Relaxed structures: Ta3Co8Al

In Ta3Co8Al, a fraction x of the Ta atoms was replaced by Nb. Every composition used one cell of 12 atoms with 3 of these sites, and the atoms and the lattice relaxed.

Ta3Co8Al (C2/m), relaxed in PBEsol (SIESTA):
{"group": "C2/m", "cell": {"a": 8.726, "b": 5.28, "c": 6.731, "beta": 112.61}, "sites": [["Al", "2b", 0, 0.5, 0], ["Co", "4e", 0.25, 0.25, 0], ["Co", "4i", 0.2102, 0.5, 0.672], ["Co", "8j", 0.0285, 0.2661, 0.3281], ["Ta", "2a", 0, 0, 0], ["Ta", "4i", 0.2035, 0, 0.641]]}

Ta2NbCo8Al (C2/m), relaxed in PBEsol (SIESTA):
{"group": "C2/m", "cell": {"a": 8.736, "b": 5.275, "c": 6.741, "beta": 112.71}, "sites": [["Al", "2b", 0, 0.5, 0], ["Co", "4e", 0.25, 0.25, 0], ["Co", "4i", 0.2104, 0.5, 0.6721], ["Co", "8j", 0.0284, 0.2661, 0.3285], ["Nb", "2a", 0, 0, 0], ["Ta", "4i", 0.204, 0, 0.6413]]}

TaNb2Co8Al (Cm), relaxed in PBEsol (SIESTA):
{"group": "Cm", "cell": {"a": 8.739, "b": 5.277, "c": 6.744, "beta": 112.78}, "sites": [["Al", "2a", 0.4994, 0, 0.9999], ["Co", "2a", 0.2106, 0.5, 0.6724], ["Co", "2a", 0.2897, 0, 0.3282], ["Co", "4b", 0.0285, 0.2659, 0.3287], ["Co", "4b", 0.2496, 0.2503, 0.0005], ["Co", "4b", 0.4722, 0.2338, 0.6714], ["Nb", "2a", 0.2044, 0, 0.6407], ["Nb", "2a", 0.4992, 0.5, 0.9989], ["Ta", "2a", 0.296, 0.5, 0.3586]]}

Nb3Co8Al (C2/m), relaxed in PBEsol (SIESTA):
{"group": "C2/m", "cell": {"a": 8.743, "b": 5.278, "c": 6.748, "beta": 112.87}, "sites": [["Al", "2b", 0, 0.5, 0], ["Co", "4e", 0.25, 0.25, 0], ["Co", "4i", 0.2106, 0.5, 0.6721], ["Co", "8j", 0.0279, 0.266, 0.3288], ["Nb", "2a", 0, 0, 0], ["Nb", "4i", 0.2044, 0, 0.6407]]}
